Relaxed structures: MgZrRh

In MgZrRh, one Mg atom in 18 was replaced by Ag, In or Pb. All runs used one cell of 54 atoms, in which the atoms and the lattice relaxed.

MgZrRh (P4/nmm), relaxed in r2SCAN:
{"group": "P4/nmm", "origin": 2, "cell": {"a": 3.265, "c": 10.236}, "sites": [["Mg", "2c", 0.25, 0.25, 0.9026], ["Rh", "2c", 0.25, 0.25, 0.2505], ["Zr", "2c", 0.25, 0.25, 0.6026]]}

MgZrRh (P4/nmm), relaxed in PBEsol:
{"group": "P4/nmm", "origin": 2, "cell": {"a": 3.247, "c": 10.164}, "sites": [["Mg", "2c", 0.25, 0.25, 0.9011], ["Rh", "2c", 0.25, 0.25, 0.2541], ["Zr", "2c", 0.25, 0.25, 0.6009]]}

MgZrRh (P4/nmm), relaxed in HSE06:
{"group": "P4/nmm", "origin": 2, "cell": {"a": 3.25, "c": 10.293}, "sites": [["Mg", "2c", 0.25, 0.25, 0.9008], ["Rh", "2c", 0.25, 0.25, 0.251], ["Zr", "2c", 0.25, 0.25, 0.6027]]}

Ag substituting for Mg in MgZrRh (P4/nmm), 1 in 18, relaxed in r2SCAN:
{"group": "P4mm", "cell": {"a": 9.809, "c": 10.174}, "sites": [["Ag", "1b", 0.5, 0.5, 0.077], ["Mg", "1a", 0, 0, 0.9041], ["Mg", "4d", 0.1665, 0.1665, 0.096], ["Mg", "4d", 0.3367, 0.3367, 0.9055], ["Mg", "4e", 0, 0.3348, 0.9049], ["Mg", "4f", 0.1699, 0.5, 0.0978], ["Rh", "1a", 0, 0, 0.2491], ["Rh", "1b", 0.5, 0.5, 0.7456], ["Rh", "4d", 0.1675, 0.1675, 0.7517], ["Rh", "4d", 0.3298, 0.3298, 0.2524], ["Rh", "4e", 0, 0.3336, 0.2497], ["Rh", "4f", 0.1674, 0.5, 0.7497], ["Zr", "1a", 0, 0, 0.6052], ["Zr", "1b", 0.5, 0.5, 0.3842], ["Zr", "4d", 0.1662, 0.1662, 0.3978], ["Zr", "4d", 0.3336, 0.3336, 0.6014], ["Zr", "4e", 0, 0.333, 0.6042], ["Zr", "4f", 0.166, 0.5, 0.3976]]}

Ag substituting for Mg in MgZrRh (P4/nmm), 1 in 18, relaxed in PBEsol:
{"group": "P4mm", "cell": {"a": 9.753, "c": 10.091}, "sites": [["Ag", "1b", 0.5, 0.5, 0.0801], ["Mg", "1a", 0, 0, 0.9027], ["Mg", "4d", 0.1665, 0.1665, 0.0972], ["Mg", "4d", 0.3371, 0.3371, 0.9045], ["Mg", "4e", 0, 0.3348, 0.9036], ["Mg", "4f", 0.1704, 0.5, 0.0989], ["Rh", "1a", 0, 0, 0.2528], ["Rh", "1b", 0.5, 0.5, 0.7422], ["Rh", "4d", 0.1676, 0.1676, 0.7482], ["Rh", "4d", 0.33, 0.33, 0.2553], ["Rh", "4e", 0, 0.3336, 0.2532], ["Rh", "4f", 0.1674, 0.5, 0.7462], ["Zr", "1a", 0, 0, 0.6036], ["Zr", "1b", 0.5, 0.5, 0.3864], ["Zr", "4d", 0.1661, 0.1661, 0.3994], ["Zr", "4d", 0.3336, 0.3336, 0.5997], ["Zr", "4e", 0, 0.3331, 0.6025], ["Zr", "4f", 0.1661, 0.5, 0.3991]]}

Ag substituting for Mg in MgZrRh (P4/nmm), 1 in 18, relaxed in HSE06:
{"group": "P4mm", "cell": {"a": 9.765, "c": 10.235}, "sites": [["Ag", "1b", 0.5, 0.5, 0.0764], ["Mg", "1a", 0, 0, 0.9027], ["Mg", "4d", 0.1666, 0.1666, 0.0983], ["Mg", "4d", 0.336, 0.336, 0.9031], ["Mg", "4e", 0, 0.3347, 0.9031], ["Mg", "4f", 0.1704, 0.5, 0.0997], ["Rh", "1a", 0, 0, 0.2501], ["Rh", "1b", 0.5, 0.5, 0.7451], ["Rh", "4d", 0.1673, 0.1673, 0.7506], ["Rh", "4d", 0.3297, 0.3297, 0.2539], ["Rh", "4e", 0, 0.3337, 0.2509], ["Rh", "4f", 0.1672, 0.5, 0.7485], ["Zr", "1a", 0, 0, 0.6056], ["Zr", "1b", 0.5, 0.5, 0.3838], ["Zr", "4d", 0.1662, 0.1662, 0.398], ["Zr", "4d", 0.3335, 0.3335, 0.6013], ["Zr", "4e", 0, 0.333, 0.6041], ["Zr", "4f", 0.166, 0.5, 0.3976]]}

In substituting for Mg in MgZrRh (P4/nmm), 1 in 18, relaxed in r2SCAN:
{"group": "P4mm", "cell": {"a": 9.797, "c": 10.23}, "sites": [["In", "1b", 0.5, 0.5, 0.0876], ["Mg", "1a", 0, 0, 0.9026], ["Mg", "4d", 0.1664, 0.1664, 0.0979], ["Mg", "4d", 0.3322, 0.3322, 0.902], ["Mg", "4e", 0, 0.3336, 0.9029], ["Mg", "4f", 0.1656, 0.5, 0.0973], ["Rh", "1a", 0, 0, 0.2504], ["Rh", "1b", 0.5, 0.5, 0.7517], ["Rh", "4d", 0.1668, 0.1668, 0.7502], ["Rh", "4d", 0.3339, 0.3339, 0.25], ["Rh", "4e", 0, 0.3334, 0.2503], ["Rh", "4f", 0.1671, 0.5, 0.7502], ["Zr", "1a", 0, 0, 0.603], ["Zr", "1b", 0.5, 0.5, 0.3976], ["Zr", "4d", 0.1666, 0.1666, 0.3978], ["Zr", "4d", 0.3333, 0.3333, 0.602], ["Zr", "4e", 0, 0.3336, 0.603], ["Zr", "4f", 0.166, 0.5, 0.3981]]}

In substituting for Mg in MgZrRh (P4/nmm), 1 in 18, relaxed in PBEsol:
{"group": "P4mm", "cell": {"a": 9.744, "c": 10.152}, "sites": [["In", "1b", 0.5, 0.5, 0.0897], ["Mg", "1a", 0, 0, 0.9011], ["Mg", "4d", 0.1664, 0.1664, 0.0993], ["Mg", "4d", 0.3324, 0.3324, 0.9008], ["Mg", "4e", 0, 0.3335, 0.9014], ["Mg", "4f", 0.1655, 0.5, 0.0987], ["Rh", "1a", 0, 0, 0.2543], ["Rh", "1b", 0.5, 0.5, 0.7475], ["Rh", "4d", 0.1668, 0.1668, 0.7463], ["Rh", "4d", 0.3341, 0.3341, 0.2536], ["Rh", "4e", 0, 0.3335, 0.2541], ["Rh", "4f", 0.1671, 0.5, 0.7465], ["Zr", "1a", 0, 0, 0.6011], ["Zr", "1b", 0.5, 0.5, 0.3996], ["Zr", "4d", 0.1666, 0.1666, 0.3996], ["Zr", "4d", 0.3333, 0.3333, 0.6004], ["Zr", "4e", 0, 0.3336, 0.6012], ["Zr", "4f", 0.1661, 0.5, 0.3998]]}

In substituting for Mg in MgZrRh (P4/nmm), 1 in 18, relaxed in HSE06:
{"group": "P4mm", "cell": {"a": 9.746, "c": 10.296}, "sites": [["In", "1b", 0.5, 0.5, 0.0884], ["Mg", "1a", 0, 0, 0.9006], ["Mg", "4d", 0.1663, 0.1663, 0.1], ["Mg", "4d", 0.3319, 0.3319, 0.9002], ["Mg", "4e", 0, 0.3335, 0.901], ["Mg", "4f", 0.1655, 0.5, 0.0991], ["Rh", "1a", 0, 0, 0.2511], ["Rh", "1b", 0.5, 0.5, 0.7522], ["Rh", "4d", 0.1668, 0.1668, 0.7497], ["Rh", "4d", 0.334, 0.334, 0.2504], ["Rh", "4e", 0, 0.3335, 0.2507], ["Rh", "4f", 0.167, 0.5, 0.7498], ["Zr", "1a", 0, 0, 0.603], ["Zr", "1b", 0.5, 0.5, 0.3972], ["Zr", "4d", 0.1667, 0.1667, 0.398], ["Zr", "4d", 0.3333, 0.3333, 0.6022], ["Zr", "4e", 0, 0.3338, 0.6029], ["Zr", "4f", 0.166, 0.5, 0.398]]}

Pb substituting for Mg in MgZrRh (P4/nmm), 1 in 18, relaxed in r2SCAN:
{"group": "P4mm", "cell": {"a": 9.802, "c": 10.267}, "sites": [["Mg", "1a", 0, 0, 0.9021], ["Mg", "4d", 0.1662, 0.1662, 0.0993], ["Mg", "4d", 0.3297, 0.3297, 0.8992], ["Mg", "4e", 0, 0.3333, 0.9021], ["Mg", "4f", 0.1634, 0.5, 0.0981], ["Pb", "1b", 0.5, 0.5, 0.0829], ["Rh", "1a", 0, 0, 0.2513], ["Rh", "1b", 0.5, 0.5, 0.7495], ["Rh", "4d", 0.1664, 0.1664, 0.7493], ["Rh", "4d", 0.3335, 0.3335, 0.2523], ["Rh", "4e", 0, 0.3337, 0.2511], ["Rh", "4f", 0.1672, 0.5, 0.7501], ["Zr", "1a", 0, 0, 0.603], ["Zr", "1b", 0.5, 0.5, 0.3996], ["Zr", "4d", 0.1667, 0.1667, 0.3984], ["Zr", "4d", 0.333, 0.333, 0.6012], ["Zr", "4e", 0, 0.3338, 0.6027], ["Zr", "4f", 0.1654, 0.5, 0.399]]}

Pb substituting for Mg in MgZrRh (P4/nmm), 1 in 18, relaxed in PBEsol:
{"group": "P4mm", "cell": {"a": 9.751, "c": 10.191}, "sites": [["Mg", "1a", 0, 0, 0.9003], ["Mg", "4d", 0.1662, 0.1662, 0.1009], ["Mg", "4d", 0.3299, 0.3299, 0.8978], ["Mg", "4e", 0, 0.3331, 0.9005], ["Mg", "4f", 0.1634, 0.5, 0.0996], ["Pb", "1b", 0.5, 0.5, 0.0856], ["Rh", "1a", 0, 0, 0.2557], ["Rh", "1b", 0.5, 0.5, 0.7448], ["Rh", "4d", 0.1664, 0.1664, 0.745], ["Rh", "4d", 0.3337, 0.3337, 0.2562], ["Rh", "4e", 0, 0.3337, 0.2553], ["Rh", "4f", 0.167, 0.5, 0.746], ["Zr", "1a", 0, 0, 0.6008], ["Zr", "1b", 0.5, 0.5, 0.402], ["Zr", "4d", 0.1667, 0.1667, 0.4002], ["Zr", "4d", 0.3331, 0.3331, 0.5996], ["Zr", "4e", 0, 0.3338, 0.6008], ["Zr", "4f", 0.1655, 0.5, 0.4007]]}

Pb substituting for Mg in MgZrRh (P4/nmm), 1 in 18, relaxed in HSE06:
{"group": "P4mm", "cell": {"a": 9.746, "c": 10.339}, "sites": [["Mg", "1a", 0, 0, 0.9003], ["Mg", "4d", 0.1662, 0.1662, 0.1013], ["Mg", "4d", 0.3297, 0.3297, 0.8974], ["Mg", "4e", 0, 0.3335, 0.9003], ["Mg", "4f", 0.1634, 0.5, 0.0999], ["Pb", "1b", 0.5, 0.5, 0.0838], ["Rh", "1a", 0, 0, 0.2511], ["Rh", "1b", 0.5, 0.5, 0.751], ["Rh", "4d", 0.1665, 0.1665, 0.7495], ["Rh", "4d", 0.3341, 0.3341, 0.2521], ["Rh", "4e", 0, 0.3337, 0.2511], ["Rh", "4f", 0.1671, 0.5, 0.7499], ["Zr", "1a", 0, 0, 0.6034], ["Zr", "1b", 0.5, 0.5, 0.3994], ["Zr", "4d", 0.1667, 0.1667, 0.3984], ["Zr", "4d", 0.333, 0.333, 0.6013], ["Zr", "4e", 0, 0.3337, 0.6027], ["Zr", "4f", 0.1654, 0.5, 0.3989]]}
